Relaxed structures: In2Al3P5

Films of In2Al3P5 with (11-20) faces were cut to different thicknesses. Each has the bulk's composition, and bare surfaces. Indices refer to the conventional cell of the ordered crystal (R3m). On the cubic axes of the simpler crystal in which Al and In aren't told apart, (11-20) is of the type {110}. The in-plane lattice was held at the bulk's, and all atoms relaxed.

The (11-20) surface of In2Al3P5 (R3m), 4.0 Å film, relaxed in r2SCAN (VASP):
20
Lattice="16.4961 0.0043 0 -0.9649 6.8368 0 0 0 14.9931" pbc="T T F"
P 0.202 5.614 6.129
P 4.193 1.691 6.177
P 10.765 0.159 6.449
P 13.596 2.781 6.407
P 6.943 4.364 6.443
In 2.407 6.345 7.107
Al 6.206 2.283 7.168
In 15.854 3.522 7.226
Al 12.838 0.767 7.278
Al 9.018 4.972 7.262
Al 9.501 1.554 7.731
Al 12.355 4.185 7.711
In 16.336 0.104 7.764
Al 5.723 5.702 7.829
In 2.889 2.927 7.893
P 10.284 3.577 8.542
P 7.427 0.945 8.553
P 13.113 6.199 8.583
P 3.711 5.109 8.823
P 0.681 2.195 8.863

The (11-20) surface of In2Al3P5 (R3m), 6.0 Å film, relaxed in r2SCAN (VASP):
30
Lattice="16.4961 0.0043 0 -0.9649 6.8368 0 0 0 16.9837" pbc="T T F"
P -0.016 5.843 6.144
P 4.122 1.819 6.167
P 10.617 0.3 6.427
P 13.377 2.973 6.4
P 6.861 4.46 6.417
In 15.81 3.512 6.743
In 2.4 6.324 6.686
Al 12.816 0.787 6.948
Al 6.275 2.258 6.891
Al 9.053 4.953 6.944
P 7.419 0.928 8.493
Al 9.801 1.225 8.492
P 0.683 2.257 8.492
In 3.235 2.598 8.492
P 10.246 3.608 8.493
Al 12.623 3.89 8.492
P 3.698 5.09 8.493
Al 6.061 5.368 8.492
P 13.06 6.283 8.492
In -0.854 6.618 8.492
Al 12.817 0.787 10.037
Al 9.053 4.953 10.041
Al 6.275 2.258 10.095
In 15.81 3.512 10.241
In 2.399 6.324 10.299
P 10.617 0.299 10.558
P 13.377 2.973 10.584
P 6.861 4.46 10.567
P 4.121 1.82 10.818
P -0.016 5.844 10.84

The (11-20) surface of In2Al3P5 (R3m), 8.0 Å film, relaxed in r2SCAN (VASP):
40
Lattice="16.4961 0.0043 0 -0.9649 6.8368 0 0 0 18.9743" pbc="T T F"
P 4.144 1.815 6.095
P -0.009 5.837 6.05
P 13.347 2.98 6.421
P 6.876 4.458 6.45
P 10.611 0.3 6.461
In 2.366 6.369 6.741
In 15.754 3.576 6.829
Al 6.237 2.285 6.984
Al 12.772 0.828 7.083
Al 9.028 4.988 7.089
In 3.134 2.671 8.284
In -0.918 6.693 8.29
Al 9.745 1.28 8.42
Al 12.584 3.953 8.429
Al 6.001 5.427 8.41
P 7.38 0.967 8.548
P 0.617 2.306 8.512
P 3.658 5.129 8.507
P 13.035 6.323 8.547
P 10.219 3.643 8.574
P 10.701 0.225 10.401
P 13.517 2.904 10.428
P 6.898 4.386 10.427
Al 13.067 0.534 10.546
P 4.14 1.711 10.468
P 0.135 5.724 10.463
Al 6.483 2.008 10.565
Al 9.263 4.699 10.556
In -0.436 3.274 10.685
In 2.652 6.089 10.69
Al 9.511 1.57 11.886
Al 12.29 4.247 11.892
Al 5.755 5.703 11.991
In 16.239 0.157 12.147
In 2.848 2.95 12.234
P 7.359 1.04 12.525
P 10.129 3.718 12.514
P 12.865 6.399 12.554
P 0.472 2.42 12.925
P 3.661 5.234 12.88
